Relaxed structures: TaCo3

In TaCo3, every Co atom was replaced by Ag or W. Each began in the structure of TaCo3, and the atoms and the lattice relaxed within its symmetry.

TaCo3 (Pm-3m), relaxed in optB86b-vdW (VASP):
{"group": "Pm-3m", "cell": {"a": 3.609}, "sites": [["Co", "3c", 0, 0.5, 0.5], ["Ta", "1a", 0, 0, 0]]}

TaAg3 (Pm-3m), relaxed in optB86b-vdW (VASP):
{"group": "Pm-3m", "cell": {"a": 4.125}, "sites": [["Ag", "3c", 0, 0.5, 0.5], ["Ta", "1a", 0, 0, 0]]}

TaW3 (Pm-3m), unstable to distortion according to a learned potential, relaxed in PBEsol (our DFT code):
{"group": "Pm-3m", "cell": {"a": 4.042}, "sites": [["Ta", "1a", 0, 0, 0], ["W", "3c", 0, 0.5, 0.5]]}

TaW3 (Pm-3m), unstable to distortion according to a learned potential, relaxed in optB86b-vdW (VASP):
{"group": "Pm-3m", "cell": {"a": 4.063}, "sites": [["Ta", "1a", 0, 0, 0], ["W", "3c", 0, 0.5, 0.5]]}

TaW3 (Pm-3m), held on the lattice of TaCo3, relaxed in PBEsol (our DFT code):
{"group": "Pm-3m", "cell": {"a": 3.589}, "sites": [["Ta", "1a", 0, 0, 0], ["W", "3c", 0, 0.5, 0.5]]}

TaW3 (Pm-3m), held on the lattice of TaCo3, relaxed in optB86b-vdW (VASP):
{"group": "Pm-3m", "cell": {"a": 3.609}, "sites": [["Ta", "1a", 0, 0, 0], ["W", "3c", 0, 0.5, 0.5]]}
